Orthorhombic Gd2Pt2In from first principles

The starting structure is that of La2Ni2In (Pbam), with La replaced by Gd, and Ni replaced by Pt.

Method
VASP relaxed the atoms and the lattice in PBE+U, with PBE PAW potentials (In_d, Gd, Pt), a 520 eV cutoff, Gaussian smearing of 0.1 eV, U = 6 eV on Gd f and 4×2×7 k-points along the computed cell's own vectors. The spins are collinear and spin–orbit coupling is left out, so no moment has an orbital part. An atom's moment is the part within a sphere round it, so the atoms' moments needn't add up to the cell's. In a test, a search of spin orders like the one below ended with antiparallel spins for three in four known antiferromagnets, and with parallel ones for seven in eight ferromagnets.

Computing times, on virtual CPUs of a shared Intel Xeon server
Method | k-points | Work | Runs | Total CPU time
PBE+U (VASP) | 4×2×7 | 1 cell of 20 atoms, relaxed | 5 | 77 h
A total includes any relaxation, mostly from another method's geometry, and further runs for band edges, spin states, other properties or references, whose cells and meshes can differ.

The PBE+U formation energy is against the pure elements, each relaxed by the same method, and has no fitted corrections. In a test on known compounds, such values lay typically 0.05 eV per atom from measured enthalpies, and over 0.18 in one case of ten. It doesn't show whether the crystal is stable against other compounds.

Structure
The crystal is orthorhombic, Pbam (No. 55), with a = 7.743 Å, b = 16.094 Å, c = 3.768 Å. These and the sites are of the conventional cell, and the computed one has 20 atoms.

Element | Site | Position | Spin moment in PBE+U (μB)
In | 4h | 0.4262, 0.3728, 1/2 | −0.01
Gd | 4g | 0.0954, 0.2844, 0 | 6.91
Gd | 4g | 0.2525, 0.0372, 0 | 6.92
Pt | 4h | 0.0807, 0.4242, 1/2 | −0.04
Pt | 4h | 0.2861, 0.1806, 1/2 | −0.04

Results
Property | Method and value
Net spin moment of the 20-atom cell | PBE+U gives 57.53 μB
Formation energy | PBE+U gives −0.993 eV/atom
Volume | PBE+U gives 23.48 Å³ per atom

In PBE+U the state given has parallel spins, and no gap or one of under 0.1 eV. Its spins started with sizes of 7 μB on Gd. The crystal was first relaxed from a start with parallel spins, and two other patterns of signs were then tried at that geometry. The first state is the one given. The nearest other had antiparallel spins that don't cancel, with a net moment of 43.10 μB for this cell, and lay within 1 meV per atom of Gd of it, above or below. So small a difference leaves the true order open. The relaxation kept the symmetry of the atoms and their starting spins. Any distortions of under 0.02 Å were then averaged out.